Relaxed structures: MoTe2

One point defect at a time was put into a sheet of MoTe2: Mo vacancy; Te-on-Mo antisite; Te vacancy. The perfect cell has 36 atoms. Its lattice was held, and the atoms relaxed.

A neutral Mo vacancy in a sheet of MoTe2, 36-atom cell, spin-polarized, relaxed in PBEsol (GPAW):
35
Lattice="0 12.0647 0 -10.4483 -6.0323 0 0 0 16.632" pbc="T T F"
Te -6.934 -1.993 6.497
Te -8.706 0.967 6.511
Te -5.192 1.026 6.511
Te -6.999 4.04 6.511
Te -3.514 4.04 6.497
Te -1.743 6.999 6.511
Te -5.257 7.058 6.511
Te 0 10.018 6.497
Te -3.449 10.072 6.511
Te -8.813 -4.966 6.559
Te -1.635 1.067 6.559
Te 0 3.899 6.559
Mo -6.974 -3.968 8.316
Mo -8.664 -1.04 8.316
Mo -5.193 -0.987 8.316
Mo -6.966 2.011 8.316
Mo -3.474 2.065 8.316
Mo -8.758 5.007 8.316
Mo -5.255 5.045 8.316
Mo -1.784 4.993 8.316
Mo -3.483 8.043 8.316
Mo 0 8.007 8.316
Mo -1.69 11.039 8.316
Te -8.813 -4.966 10.073
Te -6.934 -1.993 10.135
Te -8.706 0.967 10.121
Te -5.192 1.026 10.121
Te -1.635 1.067 10.073
Te 0 3.899 10.073
Te -6.999 4.04 10.121
Te -3.514 4.04 10.135
Te -1.743 6.999 10.121
Te -5.257 7.058 10.121
Te 0 10.018 10.135
Te -3.449 10.072 10.121

A neutral Te-on-Mo antisite in a sheet of MoTe2, 36-atom cell, relaxed in PBEsol (GPAW):
36
Lattice="0 12.0647 0 -10.4483 -6.0323 0 0 0 16.632" pbc="T T F"
Te -8.405 6.861 6.205
Te -3.569 -1.994 6.453
Te -1.928 0.948 6.537
Te -5.359 0.96 6.474
Te -8.767 1.067 6.453
Te -6.932 3.991 6.528
Te -0.046 4.208 6.537
Te -5.183 7.02 6.528
Te -1.772 7.173 6.474
Te -7.05 -2.041 6.552
Te -3.422 3.984 6.566
Te -0.018 10.138 6.552
Te -10.014 -4.275 8.325
Mo -5.267 -1.018 8.325
Mo -8.677 -0.845 8.325
Mo -3.69 1.917 8.325
Mo -7.051 1.976 8.325
Mo -5.187 5.003 8.325
Mo -8.637 5.073 8.325
Mo -1.767 5.249 8.325
Mo -6.973 7.955 8.325
Mo -3.498 8.131 8.325
Mo -0.012 8.082 8.325
Mo -1.868 10.949 8.325
Te -7.05 -2.041 10.098
Te -1.928 0.948 10.112
Te -6.932 3.991 10.122
Te -3.422 3.984 10.083
Te -0.046 4.208 10.112
Te -5.183 7.02 10.122
Te -0.018 10.138 10.098
Te -3.569 -1.994 10.197
Te -5.359 0.96 10.176
Te -8.767 1.067 10.197
Te -1.772 7.173 10.176
Te -8.405 6.861 10.445

A neutral Te vacancy in a sheet of MoTe2, 36-atom cell, relaxed in PBEsol (GPAW):
35
Lattice="0 12.0647 0 -10.4483 -6.0323 0 0 0 16.632" pbc="T T F"
Te -10.402 -2.114 6.527
Te -7.011 -2.114 6.527
Te -3.451 -1.993 6.507
Te -8.707 0.969 6.507
Te -5.224 1.005 6.482
Te -1.629 1.017 6.527
Te -3.514 4.04 6.507
Te -10.382 4.113 6.527
Te -7.032 4.113 6.527
Te -5.337 7.05 6.527
Te -1.741 7.038 6.482
Mo -8.707 -1.058 8.322
Mo -5.233 -1.011 8.288
Mo -1.696 -0.979 8.322
Mo -6.966 2.021 8.288
Mo -3.474 2.006 8.288
Mo -1.733 5.021 8.288
Mo -5.27 5.053 8.322
Mo -3.492 8.038 8.288
Mo 0 8.053 8.288
Mo -10.325 -4.093 8.379
Mo -7.089 -4.093 8.379
Mo -8.707 5.17 8.379
Te -6.951 -2.044 10.115
Te -3.478 -2.008 10.081
Te -8.707 1 10.081
Te -5.224 1.005 10.085
Te -1.72 1.034 10.115
Te -10.412 4.026 10.115
Te -7.001 4.026 10.115
Te -3.487 4.024 10.081
Te -0.014 3.988 10.115
Te -1.741 7.038 10.085
Te -5.246 7.067 10.115
Te -8.707 -5.027 10.285
